Relaxed structures: TaIr

In TaIr, one Ta atom in 18 was replaced by Ti or Nb. All runs used one cell of 36 atoms, in which the atoms and the lattice relaxed.

TaIr (I41/amd), relaxed in PBEsol:
{"group": "I4_1/amd", "origin": 2, "cell": {"a": 3.891, "c": 8.295}, "sites": [["Ir", "4a", 0, 0.25, 0.875], ["Ta", "4b", 0, 0.25, 0.375]]}

TaIr (I41/amd), relaxed in r2SCAN+rVV10:
{"group": "I4_1/amd", "origin": 2, "cell": {"a": 3.889, "c": 8.349}, "sites": [["Ir", "4a", 0, 0.25, 0.875], ["Ta", "4b", 0, 0.25, 0.375]]}

TaIr (I41/amd), relaxed in HSE06:
{"group": "I4_1/amd", "origin": 2, "cell": {"a": 3.891, "c": 8.356}, "sites": [["Ir", "4a", 0, 0.25, 0.875], ["Ta", "4b", 0, 0.25, 0.375]]}

Ti substituting for Ta in TaIr (I41/amd), 1 in 18, relaxed in r2SCAN:
{"group": "I-4m2", "cell": {"a": 11.685, "c": 8.366}, "sites": [["Ir", "2b", 0, 0, 0.5], ["Ir", "2d", 0, 0.5, 0.75], ["Ir", "8g", 0.1657, 0.1657, 0], ["Ir", "8h", 0.1667, 0.3333, 0.25], ["Ir", "8i", 0, 0.1678, 0.7496], ["Ir", "8i", 0, 0.3331, 0.4996], ["Ta", "2c", 0, 0.5, 0.25], ["Ta", "8g", 0.1673, 0.1673, 0.5], ["Ta", "8h", 0.1667, 0.3333, 0.75], ["Ta", "8i", 0, 0.1636, 0.2483], ["Ta", "8i", 0, 0.333, 0.0005], ["Ti", "2a", 0, 0, 0]]}

Ti substituting for Ta in TaIr (I41/amd), 1 in 18, relaxed in PBEsol:
{"group": "I-4m2", "cell": {"a": 11.662, "c": 8.281}, "sites": [["Ir", "2b", 0, 0, 0.5], ["Ir", "2d", 0, 0.5, 0.75], ["Ir", "8g", 0.1657, 0.1657, 0], ["Ir", "8h", 0.1667, 0.3333, 0.25], ["Ir", "8i", 0, 0.1677, 0.7496], ["Ir", "8i", 0, 0.3332, 0.4996], ["Ta", "2c", 0, 0.5, 0.25], ["Ta", "8g", 0.1673, 0.1673, 0.5], ["Ta", "8h", 0.1667, 0.3333, 0.75], ["Ta", "8i", 0, 0.1635, 0.2482], ["Ta", "8i", 0, 0.3331, 0.0006], ["Ti", "2a", 0, 0, 0]]}

Ti substituting for Ta in TaIr (I41/amd), 1 in 18, relaxed in r2SCAN+rVV10:
{"group": "I-4m2", "cell": {"a": 11.657, "c": 8.334}, "sites": [["Ir", "2b", 0, 0, 0.5], ["Ir", "2d", 0, 0.5, 0.75], ["Ir", "8g", 0.1657, 0.1657, 0], ["Ir", "8h", 0.1667, 0.3333, 0.25], ["Ir", "8i", 0, 0.1677, 0.7496], ["Ir", "8i", 0, 0.3331, 0.4996], ["Ta", "2c", 0, 0.5, 0.25], ["Ta", "8g", 0.1673, 0.1673, 0.5], ["Ta", "8h", 0.1667, 0.3333, 0.75], ["Ta", "8i", 0, 0.1637, 0.2483], ["Ta", "8i", 0, 0.3331, 0.0005], ["Ti", "2a", 0, 0, 0]]}

Ti substituting for Ta in TaIr (I41/amd), 1 in 18, relaxed in HSE06:
{"group": "I-4m2", "cell": {"a": 11.666, "c": 8.339}, "sites": [["Ir", "2b", 0, 0, 0.5], ["Ir", "2d", 0, 0.5, 0.75], ["Ir", "8g", 0.1656, 0.1656, 0], ["Ir", "8h", 0.1667, 0.3333, 0.25], ["Ir", "8i", 0, 0.1678, 0.7495], ["Ir", "8i", 0, 0.333, 0.4997], ["Ta", "2c", 0, 0.5, 0.25], ["Ta", "8g", 0.1673, 0.1673, 0.5], ["Ta", "8h", 0.1667, 0.3333, 0.75], ["Ta", "8i", 0, 0.1637, 0.2481], ["Ta", "8i", 0, 0.3331, 0.0004], ["Ti", "2a", 0, 0, 0]]}

Nb substituting for Ta in TaIr (I41/amd), 1 in 18, relaxed in r2SCAN:
{"group": "I-4m2", "cell": {"a": 11.697, "c": 8.378}, "sites": [["Ir", "2b", 0, 0, 0.5], ["Ir", "2d", 0, 0.5, 0.75], ["Ir", "8g", 0.1673, 0.1673, 0], ["Ir", "8h", 0.1666, 0.3334, 0.25], ["Ir", "8i", 0, 0.167, 0.7502], ["Ir", "8i", 0, 0.3333, 0.4999], ["Nb", "2a", 0, 0, 0], ["Ta", "2c", 0, 0.5, 0.25], ["Ta", "8g", 0.1667, 0.1667, 0.5], ["Ta", "8h", 0.1665, 0.3335, 0.75], ["Ta", "8i", 0, 0.166, 0.2497], ["Ta", "8i", 0, 0.333, 0.0003]]}

Nb substituting for Ta in TaIr (I41/amd), 1 in 18, relaxed in PBEsol:
{"group": "I-4m2", "cell": {"a": 11.673, "c": 8.294}, "sites": [["Ir", "2b", 0, 0, 0.5], ["Ir", "2d", 0, 0.5, 0.75], ["Ir", "8g", 0.1672, 0.1672, 0], ["Ir", "8h", 0.1666, 0.3334, 0.25], ["Ir", "8i", 0, 0.167, 0.7502], ["Ir", "8i", 0, 0.3333, 0.4999], ["Nb", "2a", 0, 0, 0], ["Ta", "2c", 0, 0.5, 0.25], ["Ta", "8g", 0.1667, 0.1667, 0.5], ["Ta", "8h", 0.1665, 0.3335, 0.75], ["Ta", "8i", 0, 0.1659, 0.2497], ["Ta", "8i", 0, 0.333, 0.0004]]}

Nb substituting for Ta in TaIr (I41/amd), 1 in 18, relaxed in r2SCAN+rVV10:
{"group": "I-4m2", "cell": {"a": 11.668, "c": 8.347}, "sites": [["Ir", "2b", 0, 0, 0.5], ["Ir", "2d", 0, 0.5, 0.75], ["Ir", "8g", 0.1673, 0.1673, 0], ["Ir", "8h", 0.1666, 0.3334, 0.25], ["Ir", "8i", 0, 0.167, 0.7501], ["Ir", "8i", 0, 0.3333, 0.4999], ["Nb", "2a", 0, 0, 0], ["Ta", "2c", 0, 0.5, 0.25], ["Ta", "8g", 0.1667, 0.1667, 0.5], ["Ta", "8h", 0.1665, 0.3335, 0.75], ["Ta", "8i", 0, 0.166, 0.2497], ["Ta", "8i", 0, 0.333, 0.0003]]}

Nb substituting for Ta in TaIr (I41/amd), 1 in 18, relaxed in HSE06:
{"group": "I-4m2", "cell": {"a": 11.676, "c": 8.351}, "sites": [["Ir", "2b", 0, 0, 0.5], ["Ir", "2d", 0, 0.5, 0.75], ["Ir", "8g", 0.1672, 0.1672, 0], ["Ir", "8h", 0.1666, 0.3334, 0.25], ["Ir", "8i", 0, 0.167, 0.7503], ["Ir", "8i", 0, 0.3333, 0.5], ["Nb", "2a", 0, 0, 0], ["Ta", "2c", 0, 0.5, 0.25], ["Ta", "8g", 0.1667, 0.1667, 0.5], ["Ta", "8h", 0.1666, 0.3334, 0.75], ["Ta", "8i", 0, 0.1659, 0.2496], ["Ta", "8i", 0, 0.333, 0.0004]]}
